Relaxed structures: Ge3Si4C3

Hydrostatic pressure was applied to Ge3Si4C3. The atoms and the lattice relaxed at each pressure.

Ge3Si4C3 (Cm), at 4 GPa, relaxed in r2SCAN (doubtful: the k-mesh, or the interpolation on it, may be too coarse):
{"group": "Cm", "cell": {"a": 18.249, "b": 3.313, "c": 4.757, "beta": 104.97}, "sites": [["C", "2a", 0.0009, 0.5, 0.2271], ["C", "2a", 0.0859, 0, 0.8392], ["C", "2a", 0.4171, 0.5, 0.6731], ["Ge", "2a", 0.0009, 0, 0.4728], ["Ge", "2a", 0.3046, 0, 0.0308], ["Ge", "2a", 0.3165, 0.5, 0.3874], ["Si", "2a", 0.0847, 0.5, 0.0546], ["Si", "2a", 0.1791, 0, 0.7385], ["Si", "2a", 0.192, 0.5, 0.4386], ["Si", "2a", 0.4184, 0, 0.8881]]}

Ge3Si4C3 (Cm), at 4 GPa, relaxed in PBEsol (doubtful: it relaxed to a cell whose proportions differ from the given one's by over 8%):
{"group": "Cm", "cell": {"a": 19.024, "b": 3.128, "c": 4.664, "beta": 103.95}, "sites": [["C", "2a", 0.0807, 0, 0.3313], ["C", "2a", 0.4161, 0.5, 0.1703], ["C", "2a", 0.4989, 0, 0.7755], ["Ge", "2a", 0.1829, 0, 0.5785], ["Ge", "2a", 0.194, 0.5, 0.9968], ["Ge", "2a", 0.4989, 0.5, 0.5247], ["Si", "2a", 0.0783, 0.5, 0.1029], ["Si", "2a", 0.3101, 0, 0.5896], ["Si", "2a", 0.3218, 0.5, 0.2368], ["Si", "2a", 0.4182, 0, 0.9435]]}

Ge3Si4C3 (Cm), at 4 GPa, relaxed in HSE06 (doubtful: the k-mesh, or the interpolation on it, may be too coarse):
{"group": "Cm", "cell": {"a": 18.259, "b": 3.301, "c": 4.742, "beta": 104.88}, "sites": [["C", "2a", 0.0825, 0, 0.3268], ["C", "2a", 0.4145, 0.5, 0.1616], ["C", "2a", 0.499, 0, 0.7724], ["Ge", "2a", 0.1831, 0, 0.6091], ["Ge", "2a", 0.1956, 0.5, 0.971], ["Ge", "2a", 0.4991, 0.5, 0.5278], ["Si", "2a", 0.0812, 0.5, 0.1116], ["Si", "2a", 0.3081, 0, 0.5625], ["Si", "2a", 0.3214, 0.5, 0.2611], ["Si", "2a", 0.4155, 0, 0.9461]]}

Ge3Si4C3 (Cm), at 8 GPa, relaxed in r2SCAN (doubtful: the cell's symmetry or starting geometry may have kept it from a lower structure):
{"group": "Cm", "cell": {"a": 18.758, "b": 3.134, "c": 4.662, "beta": 104.17}, "sites": [["C", "2a", 0.0813, 0, 0.331], ["C", "2a", 0.4157, 0.5, 0.1688], ["C", "2a", 0.499, 0, 0.7753], ["Ge", "2a", 0.1833, 0, 0.5859], ["Ge", "2a", 0.194, 0.5, 0.9896], ["Ge", "2a", 0.499, 0.5, 0.5256], ["Si", "2a", 0.0791, 0.5, 0.1046], ["Si", "2a", 0.3098, 0, 0.5845], ["Si", "2a", 0.3213, 0.5, 0.2409], ["Si", "2a", 0.4176, 0, 0.9437]]}

Ge3Si4C3 (Cm), at 8 GPa, relaxed in PBEsol (doubtful: the k-mesh, or the interpolation on it, may be too coarse):
{"group": "Cm", "cell": {"a": 18.991, "b": 3.09, "c": 4.602, "beta": 103.8}, "sites": [["C", "2a", 0.0808, 0, 0.3331], ["C", "2a", 0.4162, 0.5, 0.1718], ["C", "2a", 0.499, 0, 0.7762], ["Ge", "2a", 0.1829, 0, 0.5756], ["Ge", "2a", 0.1939, 0.5, 0.0001], ["Ge", "2a", 0.499, 0.5, 0.5242], ["Si", "2a", 0.0783, 0.5, 0.102], ["Si", "2a", 0.31, 0, 0.5933], ["Si", "2a", 0.3215, 0.5, 0.2313], ["Si", "2a", 0.4184, 0, 0.9425]]}

Ge3Si4C3 (Cm), at 8 GPa, relaxed in HSE06 (doubtful: the cell's symmetry or starting geometry may have kept it from a lower structure):
{"group": "Cm", "cell": {"a": 18.818, "b": 3.111, "c": 4.643, "beta": 104.03}, "sites": [["C", "2a", 0.081, 0, 0.3315], ["C", "2a", 0.4159, 0.5, 0.17], ["C", "2a", 0.4989, 0, 0.7755], ["Ge", "2a", 0.183, 0, 0.5801], ["Ge", "2a", 0.1942, 0.5, 0.9938], ["Ge", "2a", 0.4989, 0.5, 0.5253], ["Si", "2a", 0.0787, 0.5, 0.1033], ["Si", "2a", 0.3099, 0, 0.5877], ["Si", "2a", 0.3217, 0.5, 0.239], ["Si", "2a", 0.4179, 0, 0.9437]]}

Ge3Si4C3 (Cm), at 12 GPa, relaxed in r2SCAN (doubtful: the k-mesh, or the interpolation on it, may be too coarse):
{"group": "Cm", "cell": {"a": 18.701, "b": 3.1, "c": 4.617, "beta": 104.07}, "sites": [["C", "2a", 0.0813, 0, 0.3321], ["C", "2a", 0.4158, 0.5, 0.1699], ["C", "2a", 0.499, 0, 0.7757], ["Ge", "2a", 0.1833, 0, 0.5831], ["Ge", "2a", 0.1939, 0.5, 0.992], ["Ge", "2a", 0.499, 0.5, 0.5253], ["Si", "2a", 0.0791, 0.5, 0.1039], ["Si", "2a", 0.3097, 0, 0.5868], ["Si", "2a", 0.3212, 0.5, 0.2378], ["Si", "2a", 0.4177, 0, 0.9433]]}

Ge3Si4C3 (Cm), at 12 GPa, relaxed in PBEsol (doubtful: the k-mesh, or the interpolation on it, may be too coarse):
{"group": "Cm", "cell": {"a": 18.972, "b": 3.055, "c": 4.542, "beta": 103.64}, "sites": [["C", "2a", 0.081, 0, 0.335], ["C", "2a", 0.4163, 0.5, 0.1735], ["C", "2a", 0.4991, 0, 0.7773], ["Ge", "2a", 0.1829, 0, 0.5732], ["Ge", "2a", 0.1937, 0.5, 0.0027], ["Ge", "2a", 0.499, 0.5, 0.5237], ["Si", "2a", 0.0784, 0.5, 0.1012], ["Si", "2a", 0.3098, 0, 0.5972], ["Si", "2a", 0.3211, 0.5, 0.2246], ["Si", "2a", 0.4186, 0, 0.9415]]}

Ge3Si4C3 (Cm), at 12 GPa, relaxed in HSE06 (doubtful: the k-mesh, or the interpolation on it, may be too coarse):
{"group": "Cm", "cell": {"a": 18.794, "b": 3.074, "c": 4.591, "beta": 103.9}, "sites": [["C", "2a", 0.081, 0, 0.333], ["C", "2a", 0.4161, 0.5, 0.1713], ["C", "2a", 0.4989, 0, 0.7761], ["Ge", "2a", 0.183, 0, 0.5764], ["Ge", "2a", 0.1941, 0.5, 0.9977], ["Ge", "2a", 0.4989, 0.5, 0.5247], ["Si", "2a", 0.0786, 0.5, 0.1024], ["Si", "2a", 0.3099, 0, 0.5906], ["Si", "2a", 0.3215, 0.5, 0.2349], ["Si", "2a", 0.4181, 0, 0.9428]]}

Ge3Si4C3 (Cm), at 16 GPa, relaxed in r2SCAN (doubtful: the k-mesh, or the interpolation on it, may be too coarse):
{"group": "Cm", "cell": {"a": 18.666, "b": 3.068, "c": 4.568, "beta": 103.95}, "sites": [["C", "2a", 0.001, 0.5, 0.2237], ["C", "2a", 0.084, 0, 0.8289], ["C", "2a", 0.4187, 0.5, 0.6666], ["Ge", "2a", 0.001, 0, 0.475], ["Ge", "2a", 0.3061, 0, 0.0049], ["Ge", "2a", 0.3167, 0.5, 0.4199], ["Si", "2a", 0.0822, 0.5, 0.0573], ["Si", "2a", 0.179, 0, 0.766], ["Si", "2a", 0.1904, 0.5, 0.4107], ["Si", "2a", 0.421, 0, 0.8968]]}

Ge3Si4C3 (Cm), at 16 GPa, relaxed in PBEsol (doubtful: the k-mesh, or the interpolation on it, may be too coarse):
{"group": "Cm", "cell": {"a": 18.923, "b": 3.029, "c": 4.491, "beta": 103.53}, "sites": [["C", "2a", 0.0813, 0, 0.3367], ["C", "2a", 0.4163, 0.5, 0.1747], ["C", "2a", 0.4992, 0, 0.7781], ["Ge", "2a", 0.183, 0, 0.5717], ["Ge", "2a", 0.1937, 0.5, 0.0047], ["Ge", "2a", 0.4991, 0.5, 0.5232], ["Si", "2a", 0.0786, 0.5, 0.1006], ["Si", "2a", 0.3095, 0, 0.5994], ["Si", "2a", 0.3208, 0.5, 0.2203], ["Si", "2a", 0.4186, 0, 0.9407]]}

Ge3Si4C3 (Cm), at 16 GPa, relaxed in HSE06 (doubtful: the k-mesh, or the interpolation on it, may be too coarse):
{"group": "Cm", "cell": {"a": 18.763, "b": 3.045, "c": 4.543, "beta": 103.79}, "sites": [["C", "2a", 0.001, 0.5, 0.2232], ["C", "2a", 0.0839, 0, 0.8275], ["C", "2a", 0.4189, 0.5, 0.6656], ["Ge", "2a", 0.0011, 0, 0.4758], ["Ge", "2a", 0.306, 0, 0.0001], ["Ge", "2a", 0.317, 0.5, 0.4255], ["Si", "2a", 0.0818, 0.5, 0.0579], ["Si", "2a", 0.1787, 0, 0.7695], ["Si", "2a", 0.1903, 0.5, 0.4067], ["Si", "2a", 0.4214, 0, 0.8983]]}
